Relaxed structures: Hf4Ta2Al3C3

One point defect at a time was put into Hf4Ta2Al3C3: C vacancy (site 1 of 2); Al vacancy (8-fold site); Al-on-Ta antisite. The perfect cell has 24 atoms. Its lattice was held, and the atoms relaxed.

Hf4Ta2Al3C3 (C2/c), relaxed in r2SCAN:
{"group": "C2/c", "cell": {"a": 9.608, "b": 5.548, "c": 14.437, "beta": 102.82}, "sites": [["Al", "4e", 0, 0.1146, 0.75], ["Al", "8f", 0.151, 0.4323, 0.2491], ["C", "4c", 0.25, 0.25, 0], ["C", "8f", 0.0822, 0.2533, 0.5001], ["Hf", "8f", 0.1143, 0.0799, 0.0922], ["Hf", "8f", 0.2174, 0.085, 0.4078], ["Ta", "8f", 0.0576, 0.4151, 0.9179]]}

Hf4Ta2Al3C3 (C2/c), relaxed in PBEsol:
{"group": "C2/c", "cell": {"a": 9.552, "b": 5.516, "c": 14.392, "beta": 102.79}, "sites": [["Al", "4e", 0, 0.1118, 0.75], ["Al", "8f", 0.1523, 0.4309, 0.2491], ["C", "4c", 0.25, 0.25, 0], ["C", "8f", 0.0822, 0.2533, 0.5001], ["Hf", "8f", 0.1141, 0.0801, 0.0917], ["Hf", "8f", 0.2177, 0.0849, 0.4082], ["Ta", "8f", 0.0575, 0.4152, 0.9177]]}

A neutral C vacancy (site 1 of 2) in Hf4Ta2Al3C3 (C2/c), 24-atom cell, relaxed in r2SCAN:
{"group": "P-1", "cell": {"a": 5.547, "b": 5.547, "c": 14.437, "alpha": 90.01, "beta": 101.07, "gamma": 119.99}, "sites": [["Al", "2i", 0.0304, 0.5765, 0.749], ["Al", "2i", 0.3344, 0.2773, 0.7506], ["Al", "2i", 0.365, 0.1205, 0.2501], ["C", "1h", 0.5, 0.5, 0.5], ["C", "2i", 0.1647, 0.8286, 0.5003], ["C", "2i", 0.167, 0.3333, 0], ["Hf", "2i", 0.0972, 0.9604, 0.9081], ["Hf", "2i", 0.1051, 0.1332, 0.4078], ["Hf", "2i", 0.2193, 0.6974, 0.0919], ["Hf", "2i", 0.4423, 0.807, 0.4079], ["Ta", "2i", 0.2245, 0.5261, 0.5822], ["Ta", "2i", 0.4432, 0.6151, 0.9152]]}

A neutral C vacancy (site 1 of 2) in Hf4Ta2Al3C3 (C2/c), 24-atom cell, relaxed in PBEsol:
{"group": "P-1", "cell": {"a": 5.515, "b": 5.515, "c": 14.392, "alpha": 90.01, "beta": 101.04, "gamma": 119.99}, "sites": [["Al", "2i", 0.0276, 0.577, 0.7491], ["Al", "2i", 0.3339, 0.2747, 0.7506], ["Al", "2i", 0.3613, 0.1177, 0.2499], ["C", "1h", 0.5, 0.5, 0.5], ["C", "2i", 0.1647, 0.8286, 0.5002], ["C", "2i", 0.1677, 0.3337, 0], ["Hf", "2i", 0.0987, 0.9609, 0.9087], ["Hf", "2i", 0.1053, 0.1336, 0.4083], ["Hf", "2i", 0.2199, 0.6979, 0.0914], ["Hf", "2i", 0.4424, 0.8069, 0.4084], ["Ta", "2i", 0.2246, 0.5264, 0.5824], ["Ta", "2i", 0.4431, 0.6162, 0.915]]}

A neutral Al vacancy (8-fold site) in Hf4Ta2Al3C3 (C2/c), 24-atom cell, relaxed in r2SCAN:
{"group": "C2", "cell": {"a": 9.608, "b": 5.548, "c": 14.437, "beta": 102.82}, "sites": [["Al", "2b", 0, 0.1098, 0.5], ["Al", "4c", 0.141, 0.4648, 0.999], ["Al", "4c", 0.1511, 0.5649, 0.4993], ["C", "4c", 0.0815, 0.252, 0.2473], ["C", "4c", 0.0845, 0.7434, 0.7526], ["C", "4c", 0.2492, 0.2464, 0.7529], ["Hf", "4c", 0.1137, 0.9171, 0.3401], ["Hf", "4c", 0.1153, 0.0769, 0.8456], ["Hf", "4c", 0.2166, 0.0833, 0.1541], ["Hf", "4c", 0.2171, 0.9116, 0.6593], ["Ta", "4c", 0.0582, 0.5786, 0.1687], ["Ta", "4c", 0.0588, 0.4119, 0.6692]]}

A neutral Al vacancy (8-fold site) in Hf4Ta2Al3C3 (C2/c), 24-atom cell, relaxed in PBEsol:
{"group": "C2", "cell": {"a": 9.552, "b": 5.516, "c": 14.392, "beta": 102.79}, "sites": [["Al", "2b", 0, 0.1076, 0.5], ["Al", "4c", 0.1421, 0.4644, 0.999], ["Al", "4c", 0.1523, 0.5662, 0.4993], ["C", "4c", 0.0815, 0.2516, 0.2474], ["C", "4c", 0.0845, 0.7435, 0.7527], ["C", "4c", 0.2492, 0.2465, 0.753], ["Hf", "4c", 0.1135, 0.917, 0.3394], ["Hf", "4c", 0.1152, 0.0772, 0.8457], ["Hf", "4c", 0.2166, 0.0833, 0.1541], ["Hf", "4c", 0.2174, 0.9119, 0.6599], ["Ta", "4c", 0.0581, 0.5784, 0.1683], ["Ta", "4c", 0.0587, 0.4121, 0.6693]]}

A neutral Al-on-Ta antisite in Hf4Ta2Al3C3 (C2/c), 24-atom cell, relaxed in r2SCAN:
24
Lattice="4.8039 -2.7742 0.0018 4.8039 2.7742 0.0018 1.5943 2.7742 14.0776" pbc="T T T"
Ta 4.015 0.454 1.149
Hf 0.799 0.471 1.282
Hf 7.195 0.458 1.283
Al 2.548 -0.378 3.506
Al 5.455 -0.373 3.504
Al 4.002 2.138 3.495
Hf 7.201 0.448 5.742
Hf 5.586 3.244 5.741
Ta 4.015 0.472 5.879
C 2.409 1.369 7.035
C 5.6 1.388 7.039
C 8.793 1.408 7.039
Ta 7.185 2.303 8.23
Hf 5.618 -0.471 8.329
Hf 3.999 2.331 8.331
Al 8.665 3.155 10.546
Al 7.199 0.631 10.561
Al 5.738 3.155 10.57
Hf 3.977 2.303 12.808
Hf 10.398 2.332 12.812
Al 7.224 2.294 12.987
C 5.596 1.403 14.072
C 4.014 4.15 14.075
C 7.183 4.152 14.071

A neutral Al-on-Ta antisite in Hf4Ta2Al3C3 (C2/c), 24-atom cell, relaxed in PBEsol:
24
Lattice="4.7759 -2.758 0.0019 4.7759 2.758 0.0019 1.5854 2.758 14.0357" pbc="T T T"
C 2.406 1.367 0.001
Ta 3.992 0.451 1.146
Hf 0.794 0.469 1.271
Hf 7.153 0.455 1.273
Al 2.52 -0.382 3.496
Al 5.436 -0.378 3.495
Al 3.978 2.141 3.485
Hf 7.16 0.445 5.732
Hf 5.555 3.224 5.731
Ta 3.992 0.469 5.861
C 2.396 1.361 7.016
C 5.568 1.379 7.019
C 8.743 1.399 7.02
Ta 7.144 2.29 8.204
Hf 5.584 -0.468 8.3
Hf 3.976 2.317 8.303
Al 7.157 0.614 10.528
Al 5.695 3.144 10.538
Al 8.626 3.142 10.514
Hf 3.956 2.29 12.774
Hf 10.338 2.317 12.779
Al 7.181 2.282 12.942
C 5.563 1.393 14.033
C 7.142 4.13 14.032
